Relaxed structures: BaSrAg2Sb2

One point defect at a time was put into BaSrAg2Sb2: Ag vacancy; Sb vacancy. The perfect cell has 24 atoms. Its lattice was held, and the atoms relaxed.

A neutral Ag vacancy in BaSrAg2Sb2 (P-3m1), 24-atom cell, relaxed in r2SCAN (VASP):
{"group": "P3m1", "cell": {"a": 9.643, "c": 8.983}, "sites": [["Ag", "1c", "2/3", "1/3", 0.2737], ["Ag", "3d", 0.1663, 0.3327, 0.2704], ["Ag", "3d", 0.3297, 0.1648, 0.7312], ["Ba", "1a", 0, 0, 0.9962], ["Ba", "3d", 0.0033, 0.5016, 0.9957], ["Sb", "1b", "1/3", "2/3", 0.2567], ["Sb", "1c", "2/3", "1/3", 0.7379], ["Sb", "3d", 0.1685, 0.337, 0.7391], ["Sb", "3d", 0.3344, 0.1672, 0.2592], ["Sr", "1a", 0, 0, 0.5042], ["Sr", "3d", 0.008, 0.504, 0.5049]]}

A neutral Ag vacancy in BaSrAg2Sb2 (P-3m1), 24-atom cell, relaxed in PBEsol (VASP):
{"group": "P3m1", "cell": {"a": 9.528, "c": 8.788}, "sites": [["Ag", "1b", "1/3", "2/3", 0.7223], ["Ag", "3d", 0.3337, 0.1669, 0.7269], ["Ag", "3d", 0.5018, 0.0036, 0.2689], ["Ba", "1c", "2/3", "1/3", 0.0032], ["Ba", "3d", 0.1653, 0.3307, 0.0038], ["Sb", "1a", 0, 0, 0.7458], ["Sb", "1b", "1/3", "2/3", 0.2635], ["Sb", "3d", 0.0011, 0.5006, 0.7428], ["Sb", "3d", 0.3286, 0.1643, 0.2613], ["Sr", "1c", "2/3", "1/3", 0.4963], ["Sr", "3d", 0.1628, 0.3257, 0.4959]]}

A neutral Sb vacancy in BaSrAg2Sb2 (P-3m1), 24-atom cell, spin-polarized, relaxed in r2SCAN (VASP):
{"group": "P3m1", "cell": {"a": 9.643, "c": 8.983}, "sites": [["Ag", "1a", 0, 0, 0.7307], ["Ag", "1b", "1/3", "2/3", 0.2674], ["Ag", "3d", 0.3231, 0.1615, 0.2673], ["Ag", "3d", 0.5001, 0.0001, 0.7308], ["Ba", "1c", "2/3", "1/3", 0.0008], ["Ba", "3d", 0.1669, 0.3338, 0.0027], ["Sb", "1b", "1/3", "2/3", 0.7443], ["Sb", "3d", 0.332, 0.166, 0.7402], ["Sb", "3d", 0.5003, 0.0006, 0.2607], ["Sr", "1c", "2/3", "1/3", 0.499], ["Sr", "3d", 0.1671, 0.3342, 0.4978]]}

A neutral Sb vacancy in BaSrAg2Sb2 (P-3m1), 24-atom cell, spin-polarized, relaxed in PBEsol (VASP):
{"group": "P3m1", "cell": {"a": 9.528, "c": 8.788}, "sites": [["Ag", "1b", "1/3", "2/3", 0.2695], ["Ag", "1c", "2/3", "1/3", 0.7326], ["Ag", "3d", 0.1704, 0.3407, 0.7317], ["Ag", "3d", 0.3334, 0.1667, 0.2709], ["Ba", "1a", 0, 0, 0.9998], ["Ba", "3d", 0, 0.5, 0.9975], ["Sb", "1c", "2/3", "1/3", 0.2533], ["Sb", "3d", 0.1673, 0.3346, 0.2588], ["Sb", "3d", 0.3334, 0.1667, 0.7398], ["Sr", "1a", 0, 0, 0.5007], ["Sr", "3d", 0.5, 0.0001, 0.5022]]}
